Relaxed structures: Pd3Au2In2Sn

Films of Pd3Au2In2Sn with (11-20) faces were cut to different thicknesses. Each has the bulk's composition, and bare surfaces. Indices refer to the conventional cell of the ordered crystal (R3m). The in-plane lattice was held at the bulk's, and all atoms relaxed.

The (11-20) surface of Pd3Au2In2Sn (R3m), 4.4 Å film, relaxed in PBEsol:
16
Lattice="9.1898 0.0019 0 -2.1275 7.3542 0 0 0 15.2105" pbc="T T F"
In 0.103 4.108 6.112
Pd 2.644 4.754 6.241
Au 1.726 1.862 6.363
Sn 8.141 0.723 6.504
In 1.531 7.259 6.492
Pd -1.204 6.331 6.797
Pd 4.342 2.728 6.896
Au 5.308 5.336 6.901
Au 6.372 1.659 8.31
Pd 3.279 6.405 8.314
Pd -0.141 2.654 8.413
In 2.594 3.582 8.718
Sn 7.077 4.4 8.707
Au 0.663 5.539 8.848
Pd 3.708 1.077 8.97
In 1.166 0.431 9.099

The (11-20) surface of Pd3Au2In2Sn (R3m), 6.6 Å film, relaxed in PBEsol:
24
Lattice="9.1898 0.0019 0 -2.1275 7.3542 0 0 0 17.4211" pbc="T T F"
In -0.071 3.898 6.169
In 4.131 0.011 6.335
Pd 2.442 4.756 6.448
Au 1.913 2.005 6.644
Pd 4.59 2.704 6.641
Sn 7.914 0.777 6.704
Pd -1.476 6.083 6.702
Au 5.082 5.397 6.813
In 1.091 0.327 8.711
Pd 3.607 1.098 8.711
Au 6.296 1.735 8.711
Pd -0.177 2.699 8.711
In 3.32 3.765 8.711
Sn 6.908 4.446 8.711
Au 0.725 5.454 8.711
Pd 3.337 6.455 8.711
Au 5.082 5.397 10.608
Sn 7.914 0.777 10.718
Pd -1.476 6.083 10.719
Au 1.913 2.005 10.778
Pd 4.59 2.704 10.78
Pd 2.442 4.756 10.973
In 4.131 0.011 11.086
In -0.071 3.898 11.253

The (11-20) surface of Pd3Au2In2Sn (R3m), 8.8 Å film, relaxed in PBEsol:
32
Lattice="9.1898 0.0019 0 -2.1275 7.3542 0 0 0 19.6316" pbc="T T F"
In 0.36 4.777 5.841
Sn 8.945 0.748 6.294
Au 1.814 2.364 6.276
Pd 2.978 4.708 6.593
In 2.604 7.28 6.789
Au 5.159 6.154 6.939
Pd 4.446 2.478 7.134
Pd -1.4 5.944 7.635
Pd -0.594 3.081 7.857
Pd 2.639 0.72 8.307
Sn 6.045 4.022 8.429
Au 6.667 1.18 8.486
Au 1.033 5.389 8.561
In 2.723 3.364 8.989
In 0.167 0.751 9.333
Pd 3.724 5.886 9.373
Pd 4.788 2.209 10.258
In -0.897 4.429 10.298
In 1.659 7.041 10.642
Au 2.097 1.712 11.07
Au 5.603 4.857 11.145
Sn 7.109 0.345 11.203
Pd 1.575 4.397 11.324
Pd -1.658 6.758 11.775
Pd -0.337 2.267 11.996
Pd 3.383 6.155 12.498
Au 6.222 2.477 12.692
In 3.667 3.603 12.842
Pd 4.042 1.031 13.038
Sn 7.882 4.425 13.337
Au 0.75 6.041 13.356
In 1.424 1.099 13.791

The (11-20) surface of Pd3Au2In2Sn (R3m), 11.1 Å film, relaxed in PBEsol:
40
Lattice="9.1898 0.0019 0 -2.1275 7.3542 0 0 0 21.8421" pbc="T T F"
In 0.322 4.303 5.926
Sn 8.557 1.275 6.223
Au 2.097 2.223 6.611
Pd -1.325 6.36 6.557
In 4.813 0.343 6.707
Pd 2.719 4.964 6.871
Au 5.148 6.164 7.165
Pd 4.754 3.083 7.331
Sn 6.947 4.34 8.211
Au 6.841 1.416 8.508
Au 0.52 5.682 8.487
Pd 0.119 2.916 8.648
Pd 3.291 1.106 8.737
In 0.547 0.243 8.888
Pd 3.203 6.409 9.21
In 2.994 3.709 9.257
Pd 5.316 1.491 10.921
Au 1.564 1.771 10.921
In 7.765 2.859 10.921
Au 5.18 4.22 10.921
Pd 0.91 4.386 10.921
Pd -1.635 5.712 10.921
In 1.178 6.977 10.921
Sn 5.157 6.957 10.921
In 2.994 3.709 12.585
Pd 3.203 6.409 12.632
In 0.547 0.243 12.954
Pd 3.291 1.106 13.105
Pd 0.119 2.916 13.194
Au 6.841 1.416 13.334
Au 0.52 5.682 13.355
Sn 6.947 4.34 13.631
Pd 4.754 3.083 14.511
Au 5.148 6.164 14.677
Pd 2.719 4.964 14.971
In 4.813 0.343 15.135
Au 2.097 2.223 15.231
Pd -1.325 6.36 15.285
Sn 8.557 1.275 15.619
In 0.322 4.303 15.916
